Relaxed structures: In5GaN6

One point defect at a time was put into In5GaN6: N vacancy (site 2 of 6); H interstitial. The perfect cell has 36 atoms. Its lattice was held, and the atoms relaxed.

A neutral N vacancy (site 2 of 6) in In5GaN6 (P3m1), 36-atom cell, spin-polarized, relaxed in PBE (VASP):
{"group": "P31m", "cell": {"a": 6.103, "c": 17.165}, "sites": [["Ga", "1a", 0, 0, 0.6632], ["Ga", "2b", "1/3", "2/3", 0.6652], ["In", "1a", 0, 0, 0.3375], ["In", "1a", 0, 0, 0.9972], ["In", "2b", "1/3", "2/3", 0.3369], ["In", "2b", "1/3", "2/3", 0.9945], ["In", "3c", 0, 0.6659, 0.5078], ["In", "3c", 0, 0.6671, 0.1665], ["In", "3c", 0, 0.6826, 0.8256], ["N", "1a", 0, 0, 0.2097], ["N", "1a", 0, 0, 0.5498], ["N", "2b", "1/3", "2/3", 0.209], ["N", "2b", "1/3", "2/3", 0.5516], ["N", "2b", "1/3", "2/3", 0.8672], ["N", "3c", 0, 0.6662, 0.3806], ["N", "3c", 0, 0.6669, 0.0377], ["N", "3c", 0, 0.6689, 0.697]]}

A neutral H interstitial in In5GaN6 (P3m1), 36-atom cell, relaxed in PBE (VASP):
37
Lattice="5.2856 3.0516 0 0 -6.1032 0 0 0 -17.1653" pbc="T T T"
In 1.762 -1.041 -17.098
In 5.282 -1.041 -17.12
In 3.527 2.011 -17.12
N 1.762 -1.019 -14.888
N 5.281 -1.025 -14.931
N 3.528 2.027 -14.931
In 1.762 -5.074 -14.219
In 3.531 -2.048 -14.214
In 5.278 1.004 -14.214
N 1.762 -4.663 -12.026
N 3.573 -2.099 -11.979
N 5.236 0.952 -11.979
H 1.762 0.516 -11.559
Ga 5.167 -0.978 -11.375
Ga 3.642 2.074 -11.375
Ga 1.762 -1.626 -11.302
N 1.762 -1.131 -9.458
N 5.271 -1.082 -9.436
N 3.538 1.97 -9.436
In 1.762 0.947 -8.724
In 3.543 -2.111 -8.631
In 5.266 0.941 -8.631
N 1.762 0.949 -6.551
N 3.525 -2.098 -6.482
N 5.284 0.953 -6.482
In 0.013 -4.139 -5.753
In 1.762 -1.069 -5.756
In 3.511 1.964 -5.753
N 0.004 -4.116 -3.583
N 1.762 -1.057 -3.588
N 3.519 1.987 -3.583
In 0.002 -2.077 -2.854
In 3.521 -2.077 -2.854
In 1.762 0.971 -2.838
N 0.005 -2.057 -0.673
N 3.518 -2.057 -0.673
N 1.762 0.989 -0.662
